Relaxed structures: LuScO3

Films of LuScO3 were cut with (001) or (100) faces. Each has the bulk's composition, and bare surfaces. Indices refer to the conventional cell of the ordered crystal (Pnma). The in-plane lattice was held at the bulk's, and all atoms relaxed.

LuScO3 (Pnma), relaxed in HSE06:
{"group": "Pnma", "cell": {"a": 5.642, "b": 7.913, "c": 5.347}, "sites": [["Lu", "4c", 0.0625, 0.25, 0.4769], ["O", "4c", 0.0634, 0.75, 0.1376], ["O", "8d", 0.1937, 0.5727, 0.6907], ["Sc", "4a", 0, 0, 0]]}

LuScO3 (Pnma), relaxed in PBEsol:
{"group": "Pnma", "cell": {"a": 5.625, "b": 7.859, "c": 5.314}, "sites": [["Lu", "4c", 0.0644, 0.25, 0.4766], ["O", "4c", 0.0634, 0.75, 0.1392], ["O", "8d", 0.1928, 0.5732, 0.6893], ["Sc", "4a", 0, 0, 0]]}

LuScO3 (Pnma), relaxed in r2SCAN:
{"group": "Pnma", "cell": {"a": 5.647, "b": 7.896, "c": 5.338}, "sites": [["Lu", "4c", 0.0639, 0.25, 0.4772], ["O", "4c", 0.0638, 0.75, 0.1392], ["O", "8d", 0.1922, 0.5729, 0.6888], ["Sc", "4a", 0, 0, 0]]}

LuScO3 (Pnma), relaxed in r2SCAN+rVV10:
{"group": "Pnma", "cell": {"a": 5.64, "b": 7.856, "c": 5.324}, "sites": [["Lu", "4c", 0.0648, 0.25, 0.4776], ["O", "4c", 0.0633, 0.75, 0.1389], ["O", "8d", 0.1916, 0.5724, 0.6877], ["Sc", "4a", 0, 0, 0]]}

The (001) surface of LuScO3 (Pnma), 10.6 Å film, relaxed in HSE06:
40
Lattice="5.6426 0 0 0 7.9122 0 0 0 22.9821" pbc="T T F"
O 0.813 4.131 6.706
O 0.813 7.737 6.706
O 2.538 1.978 6.928
Sc 2.689 0.037 7.447
Sc 2.689 3.919 7.447
Lu 5.527 5.934 7.361
Lu 0.356 1.978 7.458
O 3.343 5.934 7.478
O 4.502 0.597 8.537
O 4.502 3.359 8.537
O 1.82 0.467 9.216
O 1.82 3.489 9.216
O 0.41 5.934 9.405
Lu 3.233 1.978 9.95
Sc 0.015 0.048 10.133
Sc 0.015 3.908 10.133
Lu 2.41 5.934 10.404
O 5.333 1.978 10.903
O 3.979 4.589 11.202
O 3.979 7.28 11.202
O 1.158 4.589 11.781
O 1.158 7.28 11.781
O 2.512 1.978 12.079
Lu 5.231 5.934 12.578
Sc 2.836 0.048 12.849
Sc 2.836 3.908 12.849
Lu 0.411 1.978 13.032
O 3.231 5.934 13.577
O 4.642 0.467 13.766
O 4.642 3.489 13.766
O 1.68 0.597 14.445
O 1.68 3.359 14.445
Sc 5.511 0.037 15.535
Lu 3.177 1.978 15.524
Sc 5.511 3.919 15.535
O 0.521 5.934 15.504
Lu 2.705 5.934 15.621
O 5.359 1.978 16.054
O 3.634 4.131 16.276
O 3.634 7.737 16.276

The (001) surface of LuScO3 (Pnma), 10.6 Å film, relaxed in PBEsol:
40
Lattice="5.6254 0 0 0 7.8589 0 0 0 22.9821" pbc="T T F"
O 0.802 4.1 6.74
O 0.802 7.688 6.74
O 2.543 1.965 6.927
Lu 5.508 5.894 7.393
Sc 2.685 0.034 7.452
Lu 0.385 1.965 7.523
Sc 2.685 3.895 7.452
O 3.342 5.894 7.493
O 4.482 0.596 8.56
O 4.482 3.334 8.56
O 1.803 0.49 9.213
O 1.803 3.44 9.213
O 0.417 5.894 9.416
Lu 3.228 1.965 9.952
Sc 0.011 0.051 10.143
Sc 0.011 3.878 10.143
Lu 2.396 5.894 10.411
O 5.313 1.965 10.923
O 3.965 4.562 11.2
O 3.965 7.226 11.2
O 1.152 4.562 11.782
O 1.152 7.226 11.782
O 2.5 1.965 12.059
Lu 5.209 5.894 12.572
Sc 2.824 0.051 12.839
Sc 2.824 3.878 12.839
Lu 0.416 1.965 13.03
O 3.23 5.894 13.566
O 4.616 0.49 13.769
O 4.616 3.44 13.769
O 1.67 0.596 14.422
O 1.67 3.334 14.422
Sc 5.498 0.034 15.53
Lu 3.197 1.965 15.459
Sc 5.498 3.895 15.53
O 0.53 5.894 15.489
Lu 2.695 5.894 15.589
O 5.355 1.965 16.055
O 3.614 4.1 16.242
O 3.614 7.688 16.242

The (001) surface of LuScO3 (Pnma), 10.6 Å film, relaxed in r2SCAN:
40
Lattice="5.6474 0 0 0 7.8963 0 0 0 22.9821" pbc="T T F"
O 0.804 4.125 6.719
O 0.804 7.719 6.719
O 2.541 1.974 6.918
Sc 2.693 0.036 7.447
Sc 2.693 3.912 7.447
Lu 5.525 5.922 7.377
Lu 0.366 1.974 7.48
O 3.347 5.922 7.516
O 4.507 0.601 8.543
O 4.507 3.347 8.543
O 1.822 0.479 9.218
O 1.822 3.469 9.218
O 0.417 5.922 9.406
Lu 3.243 1.974 9.952
Sc 0.014 0.049 10.139
Sc 0.014 3.9 10.139
Lu 2.413 5.922 10.396
O 5.335 1.974 10.919
O 3.98 4.584 11.196
O 3.98 7.261 11.196
O 1.157 4.584 11.786
O 1.157 7.261 11.786
O 2.511 1.974 12.063
Lu 5.236 5.922 12.586
Sc 2.838 0.049 12.843
Sc 2.838 3.9 12.843
Lu 0.419 1.974 13.03
O 3.241 5.922 13.576
O 4.645 0.479 13.764
O 4.645 3.469 13.764
O 1.683 0.601 14.439
O 1.683 3.347 14.439
Sc 5.517 0.036 15.535
Lu 3.19 1.974 15.502
Sc 5.517 3.912 15.535
O 0.523 5.922 15.466
Lu 2.701 5.922 15.605
O 5.365 1.974 16.064
O 3.628 4.125 16.263
O 3.628 7.719 16.263

The (001) surface of LuScO3 (Pnma), 10.6 Å film, relaxed in r2SCAN+rVV10:
40
Lattice="5.6403 0 0 0 7.8558 0 0 0 22.9821" pbc="T T F"
O 0.797 4.109 6.735
O 0.797 7.674 6.735
O 2.539 1.964 6.926
Lu 5.504 5.892 7.408
Sc 2.686 0.037 7.465
Lu 0.361 1.964 7.501
Sc 2.686 3.89 7.465
O 3.321 5.892 7.622
O 4.502 0.593 8.551
O 4.502 3.335 8.551
O 1.821 0.477 9.23
O 1.821 3.451 9.23
O 0.418 5.892 9.419
Lu 3.248 1.964 9.963
Sc 0.017 0.041 10.153
Sc 0.017 3.887 10.153
Lu 2.437 5.892 10.357
O 5.333 1.964 10.922
O 3.978 4.558 11.194
O 3.978 7.226 11.194
O 1.157 4.558 11.788
O 1.157 7.226 11.788
O 2.513 1.964 12.06
Lu 5.257 5.892 12.625
Sc 2.837 0.041 12.829
Sc 2.837 3.887 12.829
Lu 0.427 1.964 13.019
O 3.238 5.892 13.563
O 4.642 0.477 13.752
O 4.642 3.451 13.752
O 1.682 0.593 14.431
O 1.682 3.335 14.431
O 0.501 5.892 15.36
Sc 5.506 0.037 15.517
Lu 3.181 1.964 15.481
Sc 5.506 3.89 15.517
Lu 2.684 5.892 15.574
O 5.359 1.964 16.056
O 3.617 4.109 16.247
O 3.617 7.674 16.247

The (100) surface of LuScO3 (Pnma), 8.4 Å film, relaxed in HSE06:
30
Lattice="7.9122 0 0 0 5.3468 0 0 0 20.7941" pbc="T T F"
O 4.109 3.389 6.782
O 7.759 3.389 6.782
O 5.934 0.63 7.219
Lu 1.978 2.773 7.425
Sc 4.086 5.201 7.621
Sc 7.782 5.201 7.621
Lu 5.934 2.658 7.809
O 1.978 4.818 7.803
O 0.589 1.573 8.702
O 3.367 1.573 8.702
O 4.523 4.338 9.336
O 7.345 4.338 9.336
Lu 1.978 0.176 9.982
O 5.934 1.937 10.088
Sc 0 2.673 10.397
Sc 3.956 2.673 10.397
O 1.978 3.41 10.706
Lu 5.934 5.171 10.812
O 0.567 1.009 11.459
O 3.389 1.009 11.459
O 4.545 3.774 12.092
O 7.323 3.774 12.092
O 5.934 0.529 12.991
Lu 1.978 2.689 12.985
Sc 0.13 0.145 13.173
Sc 3.826 0.145 13.173
Lu 5.934 2.574 13.37
O 1.978 4.717 13.575
O 0.153 1.958 14.012
O 3.803 1.958 14.012

The (100) surface of LuScO3 (Pnma), 8.4 Å film, relaxed in PBEsol:
30
Lattice="7.8589 0 0 0 5.3139 0 0 0 20.7941" pbc="T T F"
O 4.08 3.352 6.799
O 7.708 3.352 6.799
O 5.894 0.638 7.217
Lu 1.965 2.754 7.432
Sc 4.06 5.173 7.621
Sc 7.728 5.173 7.621
Lu 5.894 2.645 7.839
O 1.965 4.785 7.815
O 0.589 1.563 8.713
O 3.34 1.563 8.713
O 4.502 4.316 9.335
O 7.286 4.316 9.335
Lu 1.965 0.172 9.978
O 5.894 1.917 10.083
Sc 0 2.657 10.397
Sc 3.929 2.657 10.397
O 1.965 3.397 10.711
Lu 5.894 5.142 10.816
O 0.572 0.998 11.459
O 3.357 0.998 11.459
O 4.519 3.751 12.081
O 7.27 3.751 12.081
O 5.894 0.528 12.979
Lu 1.965 2.669 12.955
Sc 0.13 0.141 13.173
Sc 3.799 0.141 13.173
Lu 5.894 2.56 13.362
O 1.965 4.676 13.577
O 0.151 1.962 13.995
O 3.779 1.962 13.995

The (100) surface of LuScO3 (Pnma), 8.4 Å film, relaxed in r2SCAN:
30
Lattice="7.8963 0 0 0 5.3379 0 0 0 20.7941" pbc="T T F"
O 4.104 3.371 6.782
O 7.741 3.371 6.782
O 5.922 0.64 7.212
Lu 1.974 2.764 7.418
Sc 4.078 5.196 7.613
Sc 7.767 5.196 7.613
Lu 5.922 2.656 7.82
O 1.974 4.799 7.811
O 0.594 1.573 8.704
O 3.354 1.573 8.704
O 4.52 4.337 9.334
O 7.325 4.337 9.334
Lu 1.974 0.173 9.979
O 5.922 1.925 10.079
Sc 0 2.669 10.397
Sc 3.948 2.669 10.397
O 1.974 3.413 10.716
Lu 5.922 5.165 10.815
O 0.571 1.001 11.46
O 3.377 1.001 11.46
O 4.542 3.765 12.091
O 7.303 3.765 12.091
O 5.922 0.539 12.983
Lu 1.974 2.682 12.974
Sc 0.13 0.142 13.181
Sc 3.818 0.142 13.181
Lu 5.922 2.574 13.376
O 1.974 4.698 13.582
O 0.155 1.967 14.012
O 3.793 1.967 14.012

The (100) surface of LuScO3 (Pnma), 8.4 Å film, relaxed in r2SCAN+rVV10:
30
Lattice="7.8558 0 0 0 5.3243 0 0 0 20.7941" pbc="T T F"
O 4.081 3.36 6.784
O 7.702 3.36 6.784
O 5.892 0.644 7.211
Lu 1.964 2.757 7.42
Sc 4.056 5.188 7.609
Sc 7.728 5.188 7.609
Lu 5.892 2.655 7.834
O 1.964 4.793 7.81
O 0.586 1.571 8.707
O 3.342 1.571 8.707
O 4.494 4.328 9.333
O 7.29 4.328 9.333
Lu 1.964 0.17 9.978
O 5.892 1.92 10.082
Sc 0 2.662 10.397
Sc 3.928 2.662 10.397
O 1.964 3.404 10.712
Lu 5.892 5.154 10.816
O 0.566 0.996 11.462
O 3.362 0.996 11.462
O 4.514 3.754 12.087
O 7.27 3.754 12.087
O 5.892 0.531 12.984
Lu 1.964 2.67 12.961
Sc 0.128 0.136 13.185
Sc 3.8 0.136 13.185
Lu 5.892 2.567 13.374
O 1.964 4.68 13.583
O 0.153 1.964 14.01
O 3.774 1.964 14.01
